Relaxed structures: Zr2PdAu3

In Zr2PdAu3, one Pd atom in 4 was replaced by Li, Ni or Cd. All runs used one cell of 24 atoms, in which the atoms and the lattice relaxed.

Zr2PdAu3 (P4mm), relaxed in r2SCAN+rVV10:
{"group": "P4mm", "cell": {"a": 3.535, "c": 8.684}, "sites": [["Au", "1a", 0, 0, 0.1707], ["Au", "1a", 0, 0, 0.8348], ["Au", "1b", 0.5, 0.5, 0.3403], ["Pd", "1b", 0.5, 0.5, 0.6696], ["Zr", "1a", 0, 0, 0.5097], ["Zr", "1b", 0.5, 0.5, 0.0002]]}

Zr2PdAu3 (P4mm), relaxed in HSE06:
{"group": "P4mm", "cell": {"a": 3.547, "c": 8.695}, "sites": [["Au", "1a", 0, 0, 0.3401], ["Au", "1b", 0.5, 0.5, 0.1705], ["Au", "1b", 0.5, 0.5, 0.8356], ["Pd", "1a", 0, 0, 0.6693], ["Zr", "1a", 0, 0, 0.9992], ["Zr", "1b", 0.5, 0.5, 0.5106]]}

Zr2PdAu3 (P4mm), relaxed in HSE12s:
{"group": "P4mm", "cell": {"a": 3.546, "c": 8.696}, "sites": [["Au", "1a", 0, 0, 0.34], ["Au", "1b", 0.5, 0.5, 0.1706], ["Au", "1b", 0.5, 0.5, 0.8355], ["Pd", "1a", 0, 0, 0.6692], ["Zr", "1a", 0, 0, 0.999], ["Zr", "1b", 0.5, 0.5, 0.5108]]}

Li substituting for Pd in Zr2PdAu3 (P4mm), 1 in 4, relaxed in r2SCAN:
{"group": "I4mm", "cell": {"a": 7.11, "c": 17.413}, "sites": [["Au", "2a", 0, 0, 0.3201], ["Au", "2a", 0, 0, 0.8305], ["Au", "4b", 0, 0.5, 0.3314], ["Au", "8c", 0.2426, 0.2426, 0.0842], ["Au", "8c", 0.2456, 0.2456, 0.415], ["Li", "2a", 0, 0, 0.1567], ["Pd", "2a", 0, 0, 0.6633], ["Pd", "4b", 0, 0.5, 0.1671], ["Zr", "2a", 0, 0, 0.5003], ["Zr", "2a", 0, 0, 0.9941], ["Zr", "4b", 0, 0.5, 0.0021], ["Zr", "8c", 0.245, 0.245, 0.7466]]}

Li substituting for Pd in Zr2PdAu3 (P4mm), 1 in 4, relaxed in PBEsol:
{"group": "I4mm", "cell": {"a": 7.039, "c": 17.319}, "sites": [["Au", "2a", 0, 0, 0.322], ["Au", "2a", 0, 0, 0.8307], ["Au", "4b", 0, 0.5, 0.3314], ["Au", "8c", 0.2432, 0.2432, 0.0843], ["Au", "8c", 0.2461, 0.2461, 0.4146], ["Li", "2a", 0, 0, 0.1573], ["Pd", "2a", 0, 0, 0.6634], ["Pd", "4b", 0, 0.5, 0.1668], ["Zr", "2a", 0, 0, 0.5003], ["Zr", "2a", 0, 0, 0.9944], ["Zr", "4b", 0, 0.5, 0.0017], ["Zr", "8c", 0.2454, 0.2454, 0.7465]]}

Li substituting for Pd in Zr2PdAu3 (P4mm), 1 in 4, relaxed in r2SCAN+rVV10:
{"group": "I4mm", "cell": {"a": 7.075, "c": 17.366}, "sites": [["Au", "2a", 0, 0, 0.3208], ["Au", "2a", 0, 0, 0.8306], ["Au", "4b", 0, 0.5, 0.3315], ["Au", "8c", 0.2427, 0.2427, 0.0843], ["Au", "8c", 0.2457, 0.2457, 0.4148], ["Li", "2a", 0, 0, 0.1568], ["Pd", "2a", 0, 0, 0.6632], ["Pd", "4b", 0, 0.5, 0.167], ["Zr", "2a", 0, 0, 0.5003], ["Zr", "2a", 0, 0, 0.9943], ["Zr", "4b", 0, 0.5, 0.0019], ["Zr", "8c", 0.2452, 0.2452, 0.7466]]}

Li substituting for Pd in Zr2PdAu3 (P4mm), 1 in 4, relaxed in HSE06:
{"group": "I4mm", "cell": {"a": 7.098, "c": 17.372}, "sites": [["Au", "2a", 0, 0, 0.3216], ["Au", "2a", 0, 0, 0.8307], ["Au", "4b", 0, 0.5, 0.3317], ["Au", "8c", 0.2424, 0.2424, 0.0838], ["Au", "8c", 0.2457, 0.2457, 0.4149], ["Li", "2a", 0, 0, 0.157], ["Pd", "2a", 0, 0, 0.6634], ["Pd", "4b", 0, 0.5, 0.167], ["Zr", "2a", 0, 0, 0.5005], ["Zr", "2a", 0, 0, 0.9942], ["Zr", "4b", 0, 0.5, 0.0024], ["Zr", "8c", 0.2453, 0.2453, 0.7464]]}

Ni substituting for Pd in Zr2PdAu3 (P4mm), 1 in 4, relaxed in r2SCAN:
{"group": "I4mm", "cell": {"a": 7.082, "c": 17.384}, "sites": [["Au", "2a", 0, 0, 0.3281], ["Au", "2a", 0, 0, 0.8288], ["Au", "4b", 0, 0.5, 0.3296], ["Au", "8c", 0.244, 0.244, 0.0835], ["Au", "8c", 0.249, 0.249, 0.415], ["Ni", "2a", 0, 0, 0.1671], ["Pd", "2a", 0, 0, 0.6638], ["Pd", "4b", 0, 0.5, 0.1651], ["Zr", "2a", 0, 0, 0.0003], ["Zr", "2a", 0, 0, 0.501], ["Zr", "4b", 0, 0.5, 0.5], ["Zr", "8c", 0.2476, 0.2476, 0.2443]]}

Ni substituting for Pd in Zr2PdAu3 (P4mm), 1 in 4, relaxed in PBEsol:
{"group": "I4mm", "cell": {"a": 7.016, "c": 17.277}, "sites": [["Au", "2a", 0, 0, 0.3285], ["Au", "2a", 0, 0, 0.829], ["Au", "4b", 0, 0.5, 0.3298], ["Au", "8c", 0.2442, 0.2442, 0.0837], ["Au", "8c", 0.2493, 0.2493, 0.4146], ["Ni", "2a", 0, 0, 0.1671], ["Pd", "2a", 0, 0, 0.6639], ["Pd", "4b", 0, 0.5, 0.165], ["Zr", "2a", 0, 0, 0.0002], ["Zr", "2a", 0, 0, 0.5009], ["Zr", "4b", 0, 0.5, 0.4999], ["Zr", "8c", 0.2477, 0.2477, 0.2444]]}

Ni substituting for Pd in Zr2PdAu3 (P4mm), 1 in 4, relaxed in r2SCAN+rVV10:
{"group": "I4mm", "cell": {"a": 7.048, "c": 17.333}, "sites": [["Au", "2a", 0, 0, 0.3284], ["Au", "2a", 0, 0, 0.8289], ["Au", "4b", 0, 0.5, 0.3298], ["Au", "8c", 0.2441, 0.2441, 0.0836], ["Au", "8c", 0.2491, 0.2491, 0.4148], ["Ni", "2a", 0, 0, 0.167], ["Pd", "2a", 0, 0, 0.6638], ["Pd", "4b", 0, 0.5, 0.165], ["Zr", "2a", 0, 0, 0.0002], ["Zr", "2a", 0, 0, 0.501], ["Zr", "4b", 0, 0.5, 0.4999], ["Zr", "8c", 0.2476, 0.2476, 0.2443]]}

Ni substituting for Pd in Zr2PdAu3 (P4mm), 1 in 4, relaxed in HSE06:
{"group": "I4mm", "cell": {"a": 7.071, "c": 17.348}, "sites": [["Au", "2a", 0, 0, 0.3283], ["Au", "2a", 0, 0, 0.8291], ["Au", "4b", 0, 0.5, 0.3299], ["Au", "8c", 0.2436, 0.2436, 0.0832], ["Au", "8c", 0.2488, 0.2488, 0.4149], ["Ni", "2a", 0, 0, 0.1672], ["Pd", "2a", 0, 0, 0.6639], ["Pd", "4b", 0, 0.5, 0.1651], ["Zr", "2a", 0, 0, 0.0005], ["Zr", "2a", 0, 0, 0.5015], ["Zr", "4b", 0, 0.5, 0.0005], ["Zr", "8c", 0.2477, 0.2477, 0.2439]]}

Cd substituting for Pd in Zr2PdAu3 (P4mm), 1 in 4, relaxed in r2SCAN:
{"group": "I4mm", "cell": {"a": 7.137, "c": 17.483}, "sites": [["Au", "2a", 0, 0, 0.3264], ["Au", "2a", 0, 0, 0.8308], ["Au", "4b", 0, 0.5, 0.331], ["Au", "8c", 0.2474, 0.2474, 0.4144], ["Au", "8c", 0.2485, 0.2485, 0.5832], ["Cd", "2a", 0, 0, 0.1588], ["Pd", "2a", 0, 0, 0.6655], ["Pd", "4b", 0, 0.5, 0.1666], ["Zr", "2a", 0, 0, 0.4996], ["Zr", "2a", 0, 0, 0.993], ["Zr", "4b", 0, 0.5, 0.0006], ["Zr", "8c", 0.2437, 0.2437, 0.7473]]}

Cd substituting for Pd in Zr2PdAu3 (P4mm), 1 in 4, relaxed in PBEsol:
{"group": "I4mm", "cell": {"a": 7.069, "c": 17.368}, "sites": [["Au", "2a", 0, 0, 0.3273], ["Au", "2a", 0, 0, 0.8312], ["Au", "4b", 0, 0.5, 0.3311], ["Au", "8c", 0.2478, 0.2478, 0.4141], ["Au", "8c", 0.2484, 0.2484, 0.5833], ["Cd", "2a", 0, 0, 0.1595], ["Pd", "2a", 0, 0, 0.6653], ["Pd", "4b", 0, 0.5, 0.1662], ["Zr", "2a", 0, 0, 0.4995], ["Zr", "2a", 0, 0, 0.9937], ["Zr", "4b", 0, 0.5, 0.0004], ["Zr", "8c", 0.2438, 0.2438, 0.7471]]}

Cd substituting for Pd in Zr2PdAu3 (P4mm), 1 in 4, relaxed in r2SCAN+rVV10:
{"group": "I4mm", "cell": {"a": 7.102, "c": 17.432}, "sites": [["Au", "2a", 0, 0, 0.3267], ["Au", "2a", 0, 0, 0.831], ["Au", "4b", 0, 0.5, 0.3311], ["Au", "8c", 0.2475, 0.2475, 0.4142], ["Au", "8c", 0.2486, 0.2486, 0.5832], ["Cd", "2a", 0, 0, 0.1589], ["Pd", "2a", 0, 0, 0.6653], ["Pd", "4b", 0, 0.5, 0.1664], ["Zr", "2a", 0, 0, 0.4996], ["Zr", "2a", 0, 0, 0.9932], ["Zr", "4b", 0, 0.5, 0.0005], ["Zr", "8c", 0.2438, 0.2438, 0.7473]]}

Cd substituting for Pd in Zr2PdAu3 (P4mm), 1 in 4, relaxed in HSE06:
{"group": "I4mm", "cell": {"a": 7.129, "c": 17.438}, "sites": [["Au", "2a", 0, 0, 0.3268], ["Au", "2a", 0, 0, 0.8313], ["Au", "4b", 0, 0.5, 0.3313], ["Au", "8c", 0.2476, 0.2476, 0.4142], ["Au", "8c", 0.2486, 0.2486, 0.5829], ["Cd", "2a", 0, 0, 0.1591], ["Pd", "2a", 0, 0, 0.6656], ["Pd", "4b", 0, 0.5, 0.1665], ["Zr", "2a", 0, 0, 0.4999], ["Zr", "2a", 0, 0, 0.9932], ["Zr", "4b", 0, 0.5, 0.0008], ["Zr", "8c", 0.2433, 0.2433, 0.7471]]}

Cd substituting for Pd in Zr2PdAu3 (P4mm), 1 in 4, relaxed in HSE12s:
{"group": "I4mm", "cell": {"a": 7.126, "c": 17.456}, "sites": [["Au", "2a", 0, 0, 0.3266], ["Au", "2a", 0, 0, 0.8313], ["Au", "4b", 0, 0.5, 0.3313], ["Au", "8c", 0.2473, 0.2473, 0.414], ["Au", "8c", 0.2485, 0.2485, 0.583], ["Cd", "2a", 0, 0, 0.1589], ["Pd", "2a", 0, 0, 0.6658], ["Pd", "4b", 0, 0.5, 0.1667], ["Zr", "2a", 0, 0, 0.4999], ["Zr", "2a", 0, 0, 0.9931], ["Zr", "4b", 0, 0.5, 0.0009], ["Zr", "8c", 0.2431, 0.2431, 0.747]]}
